Relaxed structures: WSeTe

In WSeTe, every W atom was replaced by Nb, Mo, Sn or Re. Each began in the structure of WSeTe, and the atoms and the lattice relaxed within its symmetry.

NbSeTe (P3m1), relaxed in PBE+D3(BJ) (GPAW):
{"group": "P3m1", "cell": {"a": 3.502, "c": 26.202}, "sites": [["Nb", "1a", 0, 0, 0.3863], ["Nb", "1a", 0, 0, 0.8717], ["Nb", "1c", "2/3", "1/3", 0.1211], ["Nb", "1c", "2/3", "1/3", 0.6209], ["Se", "1a", 0, 0, 0.0595], ["Se", "1a", 0, 0, 0.5581], ["Se", "1a", 0, 0, 0.6839], ["Se", "1c", "2/3", "1/3", 0.4477], ["Te", "1a", 0, 0, 0.1942], ["Te", "1c", "2/3", "1/3", 0.313], ["Te", "1c", "2/3", "1/3", 0.799], ["Te", "1c", "2/3", "1/3", 0.9445]]}

MoSeTe (P3m1), relaxed in PBE+D3(BJ) (GPAW):
{"group": "P3m1", "cell": {"a": 3.38, "c": 26.39}, "sites": [["Mo", "1a", 0, 0, 0.3852], ["Mo", "1a", 0, 0, 0.8719], ["Mo", "1c", "2/3", "1/3", 0.1208], ["Mo", "1c", "2/3", "1/3", 0.6221], ["Se", "1a", 0, 0, 0.0592], ["Se", "1a", 0, 0, 0.5601], ["Se", "1a", 0, 0, 0.6843], ["Se", "1c", "2/3", "1/3", 0.4467], ["Te", "1a", 0, 0, 0.1916], ["Te", "1c", "2/3", "1/3", 0.3143], ["Te", "1c", "2/3", "1/3", 0.8016], ["Te", "1c", "2/3", "1/3", 0.9423]]}

SnSeTe (P3m1), unstable to distortion according to a learned potential, relaxed in PBE+D3(BJ) (GPAW):
{"group": "P3m1", "cell": {"a": 3.955, "c": 24.363}, "sites": [["Se", "1a", 0, 0, 0.0529], ["Se", "1a", 0, 0, 0.5563], ["Se", "1a", 0, 0, 0.7008], ["Se", "1c", "2/3", "1/3", 0.4522], ["Sn", "1a", 0, 0, 0.3875], ["Sn", "1a", 0, 0, 0.8696], ["Sn", "1c", "2/3", "1/3", 0.1192], ["Sn", "1c", "2/3", "1/3", 0.6231], ["Te", "1a", 0, 0, 0.2087], ["Te", "1c", "2/3", "1/3", 0.2967], ["Te", "1c", "2/3", "1/3", 0.7863], ["Te", "1c", "2/3", "1/3", 0.9466]]}

ReSeTe (P3m1), spin-polarized, unstable to distortion according to a learned potential, relaxed in PBE+D3(BJ) (GPAW):
{"group": "P3m1", "cell": {"a": 3.339, "c": 26.293}, "sites": [["Re", "1a", 0, 0, 0.3884], ["Re", "1a", 0, 0, 0.8708], ["Re", "1c", "2/3", "1/3", 0.1188], ["Re", "1c", "2/3", "1/3", 0.6221], ["Se", "1a", 0, 0, 0.0583], ["Se", "1a", 0, 0, 0.5606], ["Se", "1a", 0, 0, 0.684], ["Se", "1c", "2/3", "1/3", 0.4488], ["Te", "1a", 0, 0, 0.1929], ["Te", "1c", "2/3", "1/3", 0.3143], ["Te", "1c", "2/3", "1/3", 0.7983], ["Te", "1c", "2/3", "1/3", 0.9428]]}

ReSeTe (P3m1), held on the lattice of WSeTe, spin-polarized, relaxed in PBE+D3(BJ) (GPAW):
{"group": "P3m1", "cell": {"a": 3.381, "c": 26.519}, "sites": [["Re", "1a", 0, 0, 0.3875], ["Re", "1a", 0, 0, 0.8709], ["Re", "1c", "2/3", "1/3", 0.1196], ["Re", "1c", "2/3", "1/3", 0.6221], ["Se", "1a", 0, 0, 0.0605], ["Se", "1a", 0, 0, 0.5621], ["Se", "1a", 0, 0, 0.6826], ["Se", "1c", "2/3", "1/3", 0.4464], ["Te", "1a", 0, 0, 0.192], ["Te", "1c", "2/3", "1/3", 0.3148], ["Te", "1c", "2/3", "1/3", 0.8001], ["Te", "1c", "2/3", "1/3", 0.9413]]}
